Computed properties of Sn5Ge4C3 (P3m1)

Sn5Ge4C3 was derived from Sn5Ge4Si3 (P3m1; itself made from Ge by substitution) by replacing Si by C.

Method
We optimised the atoms and lattice with plane-wave r2SCAN in our DFT code, keeping the symmetry. We then ran the hybrid HSE06 (VASP) on the result. For comparison we relaxed it with PBEsol (our DFT code).

Computing times, on virtual CPUs of a shared AMD EPYC server
Method | k-points | One run
r2SCAN (our DFT code) | 9×9×2 | 98 s on 1 CPU
PBEsol (our DFT code) | 9×9×2 | 56 s on 1 CPU
SCAN+rVV10 (VASP) | 9×9×2 | not given
sX-LDA (VASP) | 5×5×1 | not given
HSE06 (VASP) | 10×10×2 | not given
One run is the wall time to compute the 12-atom cell from scratch, at fixed geometry with those k-points, plus any analysis of its bands, orbitals and charges, which differs between methods. HSE06 (VASP) takes its exact exchange from every second k-point along each axis.

An atom moved by 1.5 Å as the cell relaxed, so its bonds may not be those that it was built with. The cell's proportions changed by 54% as it relaxed. A machine-learned potential finds that this structure, once disturbed, distorts and gains at least 61 meV per atom. The formation energy's elemental references include diamond-cubic C. HSE06 tends to make a metal's bands too wide and its moments too large, so a GGA is often nearer to measurement. The density of states is a broadened average over interpolated bands, and can be 20% or more from the value at the Fermi level itself.

Properties
Property | r2SCAN | HSE06 | PBEsol
Formation energy (eV/atom) | 0.571 | n/a | 0.491
Volume per atom (Å³) | 20.12 | n/a | 19.53
Density of states within 0.4 eV of E_F (states/eV per atom) | 0.37 | 0.32 | 0.38
Highest phonon at Γ (cm⁻¹) | 692 | n/a | n/a

It has no band gap in r2SCAN. It has none in HSE06 either.

Stability
At 0 K, r2SCAN finds it unstable, with imaginary vibration at the zone centre (down to 31i cm⁻¹). In r2SCAN it is unstable against its elements.

Structure
The crystal is trigonal (P3m1). Its primitive cell in fractional coordinates:
a, b, c = 3.268, 3.268, 26.103 Å; α, β, γ = 90°, 90°, 120°
C 0 0 0.126
C 0.6667 0.3333 0.6849
C 0 0 0.7859
Ge 0 0 0.5009
Ge 0 0 0.7096
Ge 0.6667 0.3333 0.8119
Ge 0.6667 0.3333 0.9089
Sn 0 0 0.0426
Sn 0.6667 0.3333 0.162
Sn 0.6667 0.3333 0.2765
Sn 0 0 0.3916
Sn 0.6667 0.3333 0.5992